Relaxed structures: CuInSb

In CuInSb, every In atom was replaced by Ga, Sn or Bi. Each began in the structure of CuInSb, and the atoms and the lattice relaxed within its symmetry.

CuInSb (I4mm), unstable to distortion according to a learned potential, relaxed in r2SCAN+D3(BJ):
{"group": "I4mm", "cell": {"a": 3.144, "c": 12.692}, "sites": [["Cu", "2a", 0, 0, 0.3347], ["In", "2a", 0, 0, 0.6948], ["Sb", "2a", 0, 0, 0.9705]]}

CuInSb (I4mm), unstable to distortion according to a learned potential, relaxed in rVV10:
{"group": "I4mm", "cell": {"a": 3.241, "c": 13.084}, "sites": [["Cu", "2a", 0, 0, 0.3375], ["In", "2a", 0, 0, 0.6944], ["Sb", "2a", 0, 0, 0.9681]]}

CuGaSb (I4mm), unstable to distortion according to a learned potential, relaxed in rVV10:
{"group": "I4mm", "cell": {"a": 3.129, "c": 12.562}, "sites": [["Cu", "2a", 0, 0, 0.3232], ["Ga", "2a", 0, 0, 0.6994], ["Sb", "2a", 0, 0, 0.9775]]}

CuSnSb (I4mm), unstable to distortion according to a learned potential, relaxed in rVV10:
{"group": "I4mm", "cell": {"a": 3.301, "c": 12.819}, "sites": [["Cu", "2a", 0, 0, 0.3353], ["Sb", "2a", 0, 0, 0.9667], ["Sn", "2a", 0, 0, 0.698]]}

CuBiSb (I4mm), unstable to distortion according to a learned potential, relaxed in rVV10:
{"group": "I4mm", "cell": {"a": 3.449, "c": 12.644}, "sites": [["Bi", "2a", 0, 0, 0.6992], ["Cu", "2a", 0, 0, 0.3436], ["Sb", "2a", 0, 0, 0.9571]]}

CuBiSb (I4mm), held on the lattice of CuInSb, relaxed in r2SCAN+D3(BJ):
{"group": "I4mm", "cell": {"a": 3.144, "c": 12.7}, "sites": [["Bi", "2a", 0, 0, 0.6919], ["Cu", "2a", 0, 0, 0.34], ["Sb", "2a", 0, 0, 0.9681]]}

CuBiSb (I4mm), held on the lattice of CuInSb, relaxed in rVV10:
{"group": "I4mm", "cell": {"a": 3.242, "c": 13.08}, "sites": [["Bi", "2a", 0, 0, 0.6923], ["Cu", "2a", 0, 0, 0.3402], ["Sb", "2a", 0, 0, 0.9675]]}
